Trigonal Ta5NbC3 from first principles

The starting structure is that of Ta2C (P-3m1), with 1/6 of the Ta replaced by Nb in one ordered arrangement.

r2SCAN: meta-GGA DFT (our DFT code), gave the structure
PBEsol: plane-wave DFT (our DFT code), relaxed for itself

Computing times, on virtual CPUs of a shared Intel Xeon server
Method | k-points | One run
r2SCAN (our DFT code) | 13×13×2 | 1.8 min on 1 CPU
PBEsol (our DFT code) | 13×13×2 | 66 s on 1 CPU
r2SCAN-L (VASP) | 13×13×2 | not given
r2SCAN+D3(BJ)-ATM (our DFT code) | 13×13×2 | 64 s on 1 CPU
HSE06 (our DFT code) | 12×12×2 | 2.4 min on 4 CPUs
PBEsol+DMFT (w2dynamics) | 14×14×4 | not given
One run is the wall time to compute the 9-atom cell from scratch, at fixed geometry with those k-points, plus any analysis of its bands, orbitals and charges, which differs between methods. DMFT's k-points and times are for primitive cells, which can have fewer atoms, and one run covers its bands and all the iterations of its loop.

The formation energy's elemental references include diamond-cubic C. The resistivity is only the part that phonons cause in a perfect, ordered crystal, by the Boltzmann equation with harmonic phonons and no thermal expansion. In tests, half of 74 compounds measured 1.1 to 2 times r2SCAN's value, or 1.2 to 2.1 times PBEsol's, in part from their defects. A quarter measured more, carbides often several times as much, and a few about a third less than was computed. Spin-orbit coupling is left out, and can matter with Ta: in tests with Ta, W, Re, Ir and Pt, leaving it out put the resistivity 4 to 36% low. The mean over directions is the inverse of the mean conductivity, and is near a polycrystal's value.

The crystal is trigonal (P3m1). Its primitive cell in JSON:
{"lattice_angstrom": [[3.1141, 0.0, 0.0], [-1.5571, 2.6969, 0.0], [0.0, 0.0, 14.8526]], "species": ["C", "C", "C", "Nb", "Ta", "Ta", "Ta", "Ta", "Ta"], "fractional": [[0.0, 0.0, 0.0006], [0.0, 0.0, 0.3334], [0.0, 0.0, 0.6654], [0.3333, 0.6667, 0.7506], [0.3333, 0.6667, 0.0849], [0.6667, 0.3333, 0.2492], [0.3333, 0.6667, 0.4176], [0.6667, 0.3333, 0.582], [0.6667, 0.3333, 0.9165]]}

Property | r2SCAN | PBEsol
Formation energy (eV/atom) | −0.713 | −0.647
Volume per atom (Å³) | 13.86 | 13.65
Resistivity from phonons at 300 K (mean over directions), in μΩ cm | 15.7 | 16.9
Bulk modulus (GPa) | n/a | 266

It has no band gap in r2SCAN, and the states at the Fermi level are mainly Ta d. It has none in HSE06 either. Dynamical mean-field theory (PBEsol+DMFT in w2dynamics; U = 3 eV and J = 0.48 eV on Nb d) describes the paramagnet at 600 K. Such results depend on U and J. The paramagnet is a Fermi liquid. It has a mass enhancement of 1.0 and no large unscreened d moment.

At 0 K, r2SCAN finds no imaginary vibration in a supercell of 450 atoms.